Tetragonal Cr4MnBi2 from first principles

The starting structure is that of Ti4MnBi2 (I4/mcm), with Ti replaced by Cr.

Method
VASP relaxed the atoms and the lattice in PBE, with PBE PAW potentials (Cr_pv, Mn_pv, Bi), a 520 eV cutoff, Gaussian smearing of 0.1 eV and 6×6×6 k-points along the computed cell's own vectors. The spins are collinear and spin–orbit coupling is left out, so no moment has an orbital part. An atom's moment is the part within a sphere round it, so the atoms' moments needn't add up to the cell's. In a test, such moments on V to Ni lay typically 0.2 to 0.4 μB from measured ordered moments. In a test, a search of spin orders like the one below ended with antiparallel spins for three in four known antiferromagnets, and with parallel ones for seven in eight ferromagnets.

Computing times, on virtual CPUs of a shared server
Method | k-points | Work | Runs | Total CPU time
PBE (VASP) | 6×6×6 | 1 cell of 14 atoms, relaxed | 8 | 12 h
A total includes any relaxation, mostly from another method's geometry, and further runs for band edges, spin states, other properties or references, whose cells and meshes can differ.

The PBE formation energy is against the pure elements, each relaxed by the same method, and has no fitted corrections. In a test on known compounds, such values lay typically 0.05 eV per atom from measured enthalpies, and over 0.18 in one case of ten.

Results
Property | Method and value
Net spin moment of the 14-atom cell | PBE gives 11.35 μB
Formation energy | PBE gives 0.475 eV/atom
Volume | PBE gives 17.21 Å³ per atom

In PBE the state given has antiparallel spins that don't cancel, and no gap or one of under 0.1 eV. Its spins started with sizes of 3 μB on Cr and 4 μB on Mn. The crystal was first relaxed from a start with parallel spins, and two other patterns of signs were then tried at that geometry. The first state is the one given. The nearest other had antiparallel spins that cancel, and lay 14 meV per atom of Cr or Mn above it. An order that wasn't tried may lie lower. The relaxation kept the symmetry of the atoms and their starting spins. Any distortions of under 0.02 Å were then averaged out.

As the formation energy is positive, the crystal is unstable against its elements in this method.

Structure
The crystal is tetragonal, I4/mcm (No. 140), with a = 10.118 Å, c = 4.708 Å. These and the sites are of the conventional cell, and the computed one has 14 atoms.

Element | Site | Position | Spin moment in PBE (μB)
Cr | 16k | 0.0802, 0.1899, 0 | 1.74
Mn | 4a | 0, 0, 1/4 | −1.32
Bi | 8h | 0.3583, 0.1417, 0 | −0.14